Relaxed structures: SnWO5

In SnWO5 at 12 GPa, every Sn atom was replaced by Ge or Nb. Each began in the structure of SnWO5, and the atoms and the lattice relaxed at 12 GPa within its symmetry.

GeWO5 (Pm), at 12 GPa, relaxed in PBE (VASP):
{"group": "Pm", "cell": {"a": 3.706, "b": 3.678, "c": 6.466, "beta": 106.65}, "sites": [["Ge", "1a", 0.6443, 0, 0.7884], ["O", "1a", 0.1861, 0, 0.8721], ["O", "1a", 0.4973, 0, 0.4947], ["O", "1a", 0.8215, 0, 0.1431], ["O", "1b", 0.3484, 0.5, 0.197], ["O", "1b", 0.6503, 0.5, 0.8003], ["W", "1a", 0.3522, 0, 0.2044]]}

NbWO5 (Pm), at 12 GPa, relaxed in PBE (VASP):
{"group": "Pm", "cell": {"a": 3.718, "b": 3.755, "c": 6.426, "beta": 97.34}, "sites": [["Nb", "1a", 0.6922, 0, 0.7815], ["O", "1a", 0.2396, 0, 0.8913], ["O", "1a", 0.43, 0, 0.5047], ["O", "1a", 0.7784, 0, 0.1327], ["O", "1b", 0.2872, 0.5, 0.2175], ["O", "1b", 0.78, 0.5, 0.7537], ["W", "1a", 0.2926, 0, 0.2185]]}
